Relaxed structures: MnCoB4

Films of MnCoB4 with (110) faces were cut to different thicknesses. Each has the bulk's composition, and bare surfaces. Indices refer to the conventional cell of the ordered crystal (Pmm2). The in-plane lattice was held at the bulk's, and all atoms relaxed.

The (110) surface of MnCoB4 (Pmm2), 4.7 Å film, relaxed in PBEsol (VASP):
12
Lattice="3.7426 0 0 0 5.1672 0 0 0 16.3359" pbc="T T F"
B 1.317 2.392 6.654
B 2.474 4.899 6.71
Mn 3.178 1.606 7.048
Co 0.526 4.13 7.125
B 1.32 0.815 7.194
B 2.411 3.405 7.454
B 2.411 1.176 8.882
B 1.32 3.765 9.142
Co 0.526 0.45 9.211
Mn 3.178 2.974 9.288
B 2.474 4.848 9.625
B 1.317 2.189 9.682

The (110) surface of MnCoB4 (Pmm2), 7.1 Å film, relaxed in PBEsol (VASP):
18
Lattice="3.7426 0 0 0 5.1672 0 0 0 18.6938" pbc="T T F"
B 1.323 2.349 6.675
B 2.475 4.924 6.671
Mn 3.197 1.551 7.101
Co 0.546 4.139 7.075
B 1.332 0.803 7.334
B 2.432 3.396 7.397
B 2.357 1.218 8.866
B 1.347 3.791 8.866
Co 0.496 0.47 9.347
Mn 3.166 3.054 9.347
B 1.347 2.316 9.828
B 2.357 4.889 9.828
B 2.432 2.711 11.297
B 1.332 0.137 11.36
Co 0.546 1.968 11.619
Mn 3.197 4.557 11.592
B 2.475 1.183 12.023
B 1.323 3.758 12.019

The (110) surface of MnCoB4 (Pmm2), 9.4 Å film, relaxed in PBEsol (VASP):
24
Lattice="3.7426 0 0 0 5.1672 0 0 0 21.0517" pbc="T T F"
B 1.336 2.361 6.669
B 2.489 4.926 6.667
Mn 3.202 1.564 7.098
Co 0.558 4.14 7.071
B 1.341 0.807 7.306
B 2.443 3.401 7.407
B 2.364 1.216 8.859
B 1.347 3.787 8.863
Co 0.507 0.465 9.358
Mn 3.166 3.05 9.374
B 1.331 2.305 9.831
B 2.37 4.881 9.834
B 1.331 0.162 11.221
B 2.37 2.753 11.218
Co 0.507 2.002 11.694
Mn 3.166 4.584 11.678
B 2.364 1.25 12.193
B 1.347 3.847 12.188
B 2.443 4.233 13.645
B 1.341 1.659 13.746
Mn 3.202 0.902 13.953
Co 0.558 3.494 13.98
B 1.336 0.105 14.383
B 2.489 2.708 14.385
